Relaxed structures: CdZnSSe

Biaxial strain was applied to CdZnSSe in the (0001) plane. Positive strain is tensile. Indices refer to the conventional cell of the ordered crystal (P3m1). The atoms and the rest of the lattice relaxed, so that the only stress is the imposed one.

CdZnSSe (P3m1), -1% biaxial strain in the (0001) plane, relaxed in PBE (VASP):
{"group": "P3m1", "cell": {"a": 4.079, "c": 6.807}, "sites": [["Cd", "1c", "2/3", "1/3", 0.4957], ["S", "1b", "1/3", "2/3", 0.3557], ["Se", "1c", "2/3", "1/3", 0.8882], ["Zn", "1b", "1/3", "2/3", 0.0104]]}

CdZnSSe (P3m1), -0.5% biaxial strain in the (0001) plane, relaxed in PBE (VASP):
{"group": "P3m1", "cell": {"a": 4.099, "c": 6.783}, "sites": [["Cd", "1c", "2/3", "1/3", 0.4946], ["S", "1b", "1/3", "2/3", 0.3566], ["Se", "1c", "2/3", "1/3", 0.8889], ["Zn", "1b", "1/3", "2/3", 0.0099]]}

CdZnSSe (P3m1), +0.5% biaxial strain in the (0001) plane, relaxed in PBE (VASP):
{"group": "P3m1", "cell": {"a": 4.14, "c": 6.736}, "sites": [["Cd", "1c", "2/3", "1/3", 0.4924], ["S", "1b", "1/3", "2/3", 0.3585], ["Se", "1c", "2/3", "1/3", 0.8902], ["Zn", "1b", "1/3", "2/3", 0.0089]]}

CdZnSSe (P3m1), +1% biaxial strain in the (0001) plane, relaxed in PBE (VASP):
{"group": "P3m1", "cell": {"a": 4.161, "c": 6.712}, "sites": [["Cd", "1c", "2/3", "1/3", 0.4913], ["S", "1b", "1/3", "2/3", 0.3594], ["Se", "1c", "2/3", "1/3", 0.8909], ["Zn", "1b", "1/3", "2/3", 0.0083]]}

CdZnSSe (P3m1), +1% biaxial strain in the (0001) plane, other dimensions held, relaxed in PBE (VASP):
{"group": "P3m1", "cell": {"a": 4.161, "c": 6.759}, "sites": [["Cd", "1c", "2/3", "1/3", 0.4919], ["S", "1b", "1/3", "2/3", 0.3587], ["Se", "1c", "2/3", "1/3", 0.8903], ["Zn", "1b", "1/3", "2/3", 0.009]]}
